Relaxed structures: La4Ni3O8

In La4Ni3O8, one Ni atom in 6 (site 1 of 2) was replaced by Cr or W. All runs used one cell of 30 atoms, in which the atoms and the lattice relaxed.

Cr substituting for Ni (site 1 of 2) in La4Ni3O8 (I4/mmm), 1 in 6, spin-polarized, relaxed in r2SCAN:
{"group": "Cmmm", "cell": {"a": 5.626, "b": 26.105, "c": 5.626}, "sites": [["Cr", "2a", 0, 0, 0], ["La", "4i", 0, 0.299, 0], ["La", "4i", 0, 0.4332, 0], ["La", "4j", 0, 0.0669, 0.5], ["La", "4j", 0, 0.2011, 0.5], ["Ni", "2c", 0, 0.5, 0.5], ["Ni", "4i", 0, 0.1213, 0], ["Ni", "4j", 0, 0.3767, 0.5], ["O", "8m", 0.25, 0.25, 0.2497], ["O", "8o", 0.2477, 0, 0.2477], ["O", "16r", 0.2493, 0.374, 0.2507]]}

Cr substituting for Ni (site 1 of 2) in La4Ni3O8 (I4/mmm), 1 in 6, spin-polarized, relaxed in PBEsol (doubtful):
{"group": "Cmmm", "cell": {"a": 5.553, "b": 25.958, "c": 5.553}, "sites": [["Cr", "2a", 0, 0, 0], ["La", "4i", 0, 0.2993, 0], ["La", "4i", 0, 0.4332, 0], ["La", "4j", 0, 0.0669, 0.5], ["La", "4j", 0, 0.2009, 0.5], ["Ni", "2c", 0, 0.5, 0.5], ["Ni", "4i", 0, 0.1186, 0], ["Ni", "4j", 0, 0.3777, 0.5], ["O", "8m", 0.25, 0.25, 0.2497], ["O", "8o", 0.2479, 0, 0.2479], ["O", "16r", 0.2474, 0.3738, 0.2526]]}

W substituting for Ni (site 1 of 2) in La4Ni3O8 (I4/mmm), 1 in 6, spin-polarized, relaxed in r2SCAN:
{"group": "Cmmm", "cell": {"a": 5.657, "b": 26.3, "c": 5.657}, "sites": [["La", "4i", 0, 0.2983, 0], ["La", "4i", 0, 0.4295, 0], ["La", "4j", 0, 0.0705, 0.5], ["La", "4j", 0, 0.2018, 0.5], ["Ni", "2c", 0, 0.5, 0.5], ["Ni", "4i", 0, 0.1174, 0], ["Ni", "4j", 0, 0.3774, 0.5], ["O", "8m", 0.25, 0.25, 0.2496], ["O", "8o", 0.2487, 0, 0.2486], ["O", "16r", 0.2497, 0.3732, 0.2503], ["W", "2a", 0, 0, 0]]}

W substituting for Ni (site 1 of 2) in La4Ni3O8 (I4/mmm), 1 in 6, spin-polarized, relaxed in PBEsol (doubtful):
{"group": "Cmmm", "cell": {"a": 5.574, "b": 26.266, "c": 5.574}, "sites": [["La", "4i", 0, 0.2984, 0], ["La", "4i", 0, 0.4284, 0], ["La", "4j", 0, 0.0717, 0.5], ["La", "4j", 0, 0.2018, 0.5], ["Ni", "2c", 0, 0.5, 0.5], ["Ni", "4i", 0, 0.1147, 0], ["Ni", "4j", 0, 0.3776, 0.5], ["O", "8m", 0.25, 0.25, 0.2497], ["O", "8o", 0.247, 0, 0.247], ["O", "16r", 0.2477, 0.3728, 0.2523], ["W", "2a", 0, 0, 0]]}
